KO4Br (I41/a)

The starting structure is that of RbO4I (C2/c), with I replaced by Br and Rb replaced by K.

The geometry is from PBEsol (GPAW, 800 eV cutoff) under symmetry constraints. Single-point runs followed with the hybrid HSE06@PBE (GPAW). Values from the machine-learned potential SevenNet-l3i5 follow a separate relaxation.

Computing times, on virtual CPUs of a shared server
Method | k-points | One run
PBEsol (GPAW) | 5×5×5 | 5.8 min on 4 CPUs
HSE06@PBE (GPAW) | 3×3×3 | 6.5 min on 4 CPUs
SevenNet-l3i5 | n/a | under 1 s on 1 CPU
One run is the wall time to compute the 12-atom cell from scratch, at fixed geometry with those k-points, plus any analysis of its bands, orbitals and charges, which differs between methods.

The formation energy's elemental references include the Br2 molecule. In PBEsol, the valence edge lies off the points of symmetry and was only roughly located, which at times puts the hole mass 10% or more off.

The crystal is tetragonal, I41/a (No. 88, origin choice 1), with a = 5.524 Å, c = 13.058 Å. Its sites are O 16f (0.276, 0.397, 0.0717); K 4a (0, 0, 0); Br 4b (0, 0, 1/2). K has 8 O at 2.83 to 2.84 Å; Br has 4 O at 1.65 Å.

Band gap (eV): PBEsol gives 3.02, HSE06@PBE gives 5.10
Formation energy (eV/atom): PBEsol gives −0.379, SevenNet-l3i5 gives −0.394
Volume per atom (Å³): PBEsol gives 16.61, SevenNet-l3i5 gives 17.62
Bulk modulus (GPa): SevenNet-l3i5 gives 16
Harmonic-mean electron mass (m_e): PBEsol gives 0.842
Harmonic-mean hole mass (m_e): PBEsol gives 6.73
Highest TO phonon at Γ (cm⁻¹): PBEsol gives 871, SevenNet-l3i5 gives 856

In PBEsol the gap is indirect; the valence edge is mainly O p; the conduction edge is mainly O p. In VASP, PBEsol gives a formation energy of −0.493 eV/atom.

At 0 K, PBEsol finds no imaginary vibration at the zone centre.